Triclinic C3H3N7Se3 from first principles

This crystal was derived from C3H3N7O3 (P-1) by replacing O by Se.

Method
The geometry is from r2SCAN+D3(BJ) (our DFT code, 500 eV cutoff) under symmetry constraints.

Computing times, on virtual CPUs of a shared Intel Xeon server
Method | k-points | One run
r2SCAN+D3(BJ) (our DFT code) | 5×3×3 | 2.3 min on 2 CPUs
r2SCAN+D3(BJ) (VASP) | 5×3×3 | not given
r2SCAN+D4 (VASP) | 5×3×3 | not given
HSE06+D3(BJ) (our DFT code) | 3×2×2 | 2.5 min on 2 CPUs
One run is the wall time to compute the 32-atom cell from scratch, at fixed geometry with those k-points, plus any analysis of its bands, orbitals and charges, which differs between methods. Semilocal runs correct the energies, forces and stresses of HSE06+D3(BJ) (our DFT code) for a coarse k-mesh, and a single run's time leaves them out.

An atom moved by 3.4 Å as the cell relaxed, so its bonds may not be those that it was built with. The cell's proportions changed by 75% as it relaxed. A machine-learned potential finds that this structure, once disturbed, distorts and gains at least 8 meV per atom. The formation energy's elemental references include diamond-cubic C.

Structure
Triclinic, P-1 (No. 2), with a = 4.922 Å, b = 7.454 Å, c = 12.323 Å, α = 91.2°, β = 100.6°, γ = 95.6°
H 2i (0.053, 0.236, 0.5190), 2i (0.428, 0.112, 0.2199), 2i (0.777, 0.085, 0.2885)
C 2i (0.506, 0.237, 0.5563), 2i (0.518, 0.201, 0.3869), 2i (0.607, 0.169, 0.2809)
N 2i (0.685, 0.218, 0.4893), 2i (0.249, 0.236, 0.4982), 2i (0.252, 0.211, 0.3897), 2i (0.958, 0.281, 0.1313), 2i (0.558, 0.255, 0.6702), 2i (0.211, 0.784, 0.2833), 2i (0.013, 0.816, 0.2288)
Se 2i (0.755, 0.392, 0.2199), 2i (0.305, 0.912, 0.0021), 2i (0.196, 0.437, 0.0750)

Properties
Property | r2SCAN+D3(BJ)
Formation energy (eV/atom) | 0.330
Volume per atom (Å³) | 13.81

It has no band gap in r2SCAN+D3(BJ). It has none in HSE06+D3(BJ) either. MN15-L in the program VASP has no result, as it failed a test of convergence. The hybrid revPBE0 in our DFT code has no result, as it ends with partly filled bands, in which exact exchange at long range can trap a run.

Stability
In r2SCAN+D3(BJ) it is unstable against its elements.